Relaxed structures: TlCdZrF7

In TlCdZrF7, one Cd atom in 4 was replaced by Cu or Au. All runs used one cell of 40 atoms, in which the atoms and the lattice relaxed.

Cu substituting for Cd in TlCdZrF7 (Cmcm), 1 in 4, spin-polarized, relaxed in HSE06:
40
Lattice="6.7752 0 0 -3.3876 -5.6033 -8.3406 -3.3876 5.6942 -8.4015" pbc="T T T"
F -3.385 -0.034 -14.56
F -5.381 -1.529 -14.346
F -1.388 -1.529 -14.346
Tl 0.003 0.054 -12.486
F -3.385 2.158 -12.481
F -3.385 -2.192 -12.407
F -2.174 3.918 -10.652
F 2.18 3.918 -10.652
F -1.278 -1.779 -10.595
F 1.284 -1.779 -10.595
Cu -3.385 -2.07 -10.488
Zr -3.385 2.175 -10.475
Cd 0.003 3.553 -10.476
F -1.994 -4.056 -10.399
F 2 -4.056 -10.399
Zr 0.003 -3.483 -10.429
F -3.385 0.16 -10.45
F -1.372 1.658 -10.342
F 1.377 1.658 -10.342
F -3.385 -2.14 -8.561
F 0.003 -3.088 -8.464
F -3.385 2.52 -8.49
Tl 0.003 0.037 -8.319
F 0.003 3.495 -8.15
F 3.39 -0.073 -6.73
F -2.184 -3.807 -6.571
F 2.189 -3.807 -6.571
Zr 3.39 -2.087 -6.454
Cd 0.003 -3.454 -6.281
Cd 3.39 2.183 -6.287
F -1.401 -1.534 -6.225
F 1.406 -1.534 -6.225
F -1.193 1.804 -6.238
F 1.198 1.804 -6.238
Zr 0.003 3.541 -6.15
F 3.39 -2.227 -4.444
Tl 0.003 0.044 -4.121
F 3.39 1.911 -4.083
F 3.39 0.1 -1.757
Tl 0.003 0.044 -0.14

Cu substituting for Cd in TlCdZrF7 (Cmcm), 1 in 4, spin-polarized, relaxed in PBEsol:
40
Lattice="6.7492 0 0 -3.3746 -5.4607 -8.255 -3.3746 5.5889 -8.3414" pbc="T T T"
F -3.372 0.015 -14.525
F -5.363 -1.454 -14.139
F -1.38 -1.454 -14.139
F -3.372 2.067 -12.383
F -3.372 -2.18 -12.291
Tl 0.003 0.115 -12.331
F -1.247 -1.669 -10.584
F 1.253 -1.669 -10.584
F -2.161 3.885 -10.619
F 2.167 3.885 -10.619
Cu -3.372 -2.059 -10.399
Zr -3.372 2.144 -10.381
Cd 0.003 3.499 -10.397
F -2.008 -3.924 -10.279
F 2.014 -3.924 -10.279
Zr 0.003 -3.358 -10.333
F -3.372 0.137 -10.323
F -1.358 1.627 -10.215
F 1.364 1.627 -10.215
F -3.372 -2.104 -8.498
F 0.003 -2.85 -8.386
F -3.372 2.579 -8.411
Tl 0.003 0.082 -8.228
F 0.003 3.381 -8.102
F 3.377 -0.036 -6.772
F -2.166 -3.729 -6.556
F 2.171 -3.729 -6.556
Zr 3.377 -2.024 -6.396
Cd 0.003 -3.325 -6.227
F -1.194 1.731 -6.214
F 1.2 1.731 -6.214
Cd 3.377 2.171 -6.219
F -1.396 -1.453 -6.099
F 1.401 -1.453 -6.099
Zr 0.003 3.466 -6.108
F 3.377 -2.215 -4.389
Tl 0.003 0.073 -4.083
F 3.377 1.717 -4.047
F 3.377 0.114 -1.597
Tl 0.003 0.05 -0.167

Cu substituting for Cd in TlCdZrF7 (Cmcm), 1 in 4, spin-polarized, relaxed in r2SCAN:
40
Lattice="6.765 0 0 -3.3825 -5.4694 -8.2804 -3.3825 5.561 -8.3429" pbc="T T T"
F -3.38 -0.013 -14.573
F -5.377 -1.482 -14.188
F -1.382 -1.482 -14.188
Tl 0.003 0.119 -12.381
F -3.38 2.035 -12.399
F -3.38 -2.204 -12.316
F -1.239 -1.665 -10.628
F 1.244 -1.665 -10.628
F -2.168 3.846 -10.616
F 2.174 3.846 -10.616
Zr 0.003 -3.346 -10.361
Cu -3.38 -2.091 -10.415
Zr -3.38 2.099 -10.391
Cd 0.003 3.476 -10.403
F -2.023 -3.905 -10.288
F 2.029 -3.905 -10.288
F -3.38 0.074 -10.349
F -1.364 1.587 -10.229
F 1.369 1.587 -10.229
F -3.38 -2.129 -8.51
F 0.003 -2.856 -8.403
F -3.38 2.527 -8.416
Tl 0.003 0.068 -8.259
F 0.003 3.334 -8.117
F 3.385 -0.042 -6.815
F -2.17 -3.738 -6.556
F 2.176 -3.738 -6.556
Zr 3.385 -2.03 -6.406
Cd 0.003 -3.329 -6.244
F -1.199 1.707 -6.205
F 1.204 1.707 -6.205
Cd 3.385 2.149 -6.22
F -1.401 -1.458 -6.104
F 1.407 -1.458 -6.104
Zr 0.003 3.441 -6.112
F 3.385 -2.207 -4.385
Tl 0.003 0.058 -4.087
F 3.385 1.692 -4.05
F 3.385 0.122 -1.604
Tl 0.003 0.029 -0.136

Au substituting for Cd in TlCdZrF7 (Cmcm), 1 in 4, spin-polarized, relaxed in HSE06:
40
Lattice="6.8176 0 0 -3.4088 -5.7046 -8.4578 -3.4088 5.7512 -8.4888" pbc="T T T"
F -3.414 -0.067 -14.79
Tl -0.006 0.022 -12.821
F -3.414 -2.155 -12.721
F -3.414 2.762 -12.633
F -3.414 0.388 -11.283
Zr -3.414 2.275 -10.66
Zr -0.006 -3.73 -10.555
F -1.407 1.701 -10.573
F 1.396 1.701 -10.573
Au -3.414 -2.039 -10.52
F -1.303 -1.948 -10.476
F 1.292 -1.948 -10.476
Cd -0.006 3.546 -10.521
F -2.2 4.003 -10.478
F 2.188 4.003 -10.478
F -0.006 -3.422 -8.563
F -3.414 2.112 -8.638
F 3.403 -2.374 -8.365
Tl -0.006 0.045 -8.413
F -0.006 3.361 -8.275
F -1.421 -1.595 -6.546
F 1.41 -1.595 -6.546
F 3.403 -0.087 -6.356
Cd 3.403 2.217 -6.362
Cd -0.006 -3.523 -6.327
Zr 3.403 -2.124 -6.318
Zr -0.006 3.596 -6.292
F -2.019 4.131 -6.347
F 2.007 4.131 -6.347
F -1.213 1.848 -6.248
F 1.202 1.848 -6.248
F -2.209 -3.852 -6.135
F 2.197 -3.852 -6.135
F 3.403 -2.016 -4.313
Tl -0.006 0.03 -4.316
F 3.403 2.284 -4.093
F 1.495 1.356 -2.373
F 5.311 1.356 -2.373
F 3.403 0.017 -1.571
Tl -0.006 0.025 -0.249

Au substituting for Cd in TlCdZrF7 (Cmcm), 1 in 4, spin-polarized, relaxed in PBEsol:
40
Lattice="6.7744 0 0 -3.3872 -5.5632 -8.3904 -3.3872 5.6312 -8.4363" pbc="T T T"
F -3.393 -0.034 -14.785
Tl -0.006 0.006 -12.7
F -3.393 -2.114 -12.64
F -3.393 2.822 -12.551
F -3.393 0.379 -11.394
Zr -3.393 2.216 -10.611
Zr -0.006 -3.606 -10.46
F -1.394 1.62 -10.536
F 1.382 1.62 -10.536
Au -3.393 -1.915 -10.419
F -1.299 -1.808 -10.388
F 1.288 -1.808 -10.388
Cd -0.006 3.456 -10.447
F -2.18 3.939 -10.376
F 2.169 3.939 -10.376
F -3.393 1.993 -8.601
F -0.006 -3.231 -8.486
F 3.382 -2.423 -8.285
Tl -0.006 0.069 -8.307
F -0.006 3.173 -8.236
F -1.401 -1.545 -6.497
F 1.389 -1.545 -6.497
Cd -0.006 -3.42 -6.264
Zr 3.382 -2.086 -6.25
F 3.382 -0.062 -6.349
Cd 3.382 2.194 -6.334
Zr -0.006 3.502 -6.263
F -2.017 4.052 -6.328
F 2.005 4.052 -6.328
F -1.211 1.753 -6.197
F 1.199 1.753 -6.197
F -2.19 -3.8 -6.011
F 2.178 -3.8 -6.011
F 3.382 -1.906 -4.252
Tl -0.006 0.056 -4.281
F 3.382 2.292 -4.059
F 1.474 1.339 -2.354
F 5.289 1.339 -2.354
F 3.382 0.026 -1.47
Tl -0.006 0.072 -0.283

Au substituting for Cd in TlCdZrF7 (Cmcm), 1 in 4, spin-polarized, relaxed in r2SCAN:
40
Lattice="6.7838 0 0 -3.3919 -5.5676 -8.3964 -3.3919 5.6316 -8.4397" pbc="T T T"
F -3.398 -0.037 -14.816
F -3.398 -2.108 -12.65
Tl -0.006 -0.005 -12.657
F -3.398 2.839 -12.567
F -3.398 0.387 -11.456
F -1.396 1.615 -10.554
F 1.385 1.615 -10.554
Zr -3.398 2.216 -10.628
Zr -0.006 -3.6 -10.461
Cd -0.006 3.464 -10.452
Au -3.398 -1.907 -10.43
F -1.292 -1.798 -10.406
F 1.281 -1.798 -10.406
F -2.183 3.939 -10.377
F 2.172 3.939 -10.377
F -3.398 1.979 -8.611
F -0.006 -3.213 -8.484
F 3.386 -2.419 -8.299
Tl -0.006 0.054 -8.311
F -0.006 3.147 -8.251
F -1.403 -1.553 -6.496
F 1.392 -1.553 -6.496
F 3.386 -0.065 -6.362
F -2.021 4.049 -6.362
F 2.009 4.049 -6.362
Cd -0.006 -3.429 -6.266
Zr 3.386 -2.095 -6.254
Cd 3.386 2.187 -6.342
Zr -0.006 3.498 -6.275
F -1.214 1.751 -6.192
F 1.203 1.751 -6.192
F -2.193 -3.812 -6.016
F 2.181 -3.812 -6.016
Tl -0.006 0.06 -4.258
F 3.386 -1.908 -4.249
F 3.386 2.284 -4.067
F 1.473 1.352 -2.334
F 5.3 1.352 -2.334
F 3.386 0.03 -1.452
Tl -0.006 0.045 -0.201
